Relaxed structures: GaSb

In GaSb, every Sb atom was replaced by P or As. Each began in the structure of GaSb, and the atoms and the lattice relaxed within its symmetry.

GaSb (F-43m), relaxed in PBEsol+D3 (SIESTA):
{"group": "F-43m", "cell": {"a": 6.118}, "sites": [["Ga", "4a", 0, 0, 0], ["Sb", "4d", 0.25, 0.25, 0.75]]}

GaP (F-43m), relaxed in PW91 (GPAW):
{"group": "F-43m", "cell": {"a": 5.539}, "sites": [["Ga", "4a", 0, 0, 0], ["P", "4d", 0.25, 0.25, 0.75]]}

GaAs (F-43m), relaxed in PW91 (GPAW):
{"group": "F-43m", "cell": {"a": 5.76}, "sites": [["As", "4d", 0.25, 0.25, 0.75], ["Ga", "4a", 0, 0, 0]]}
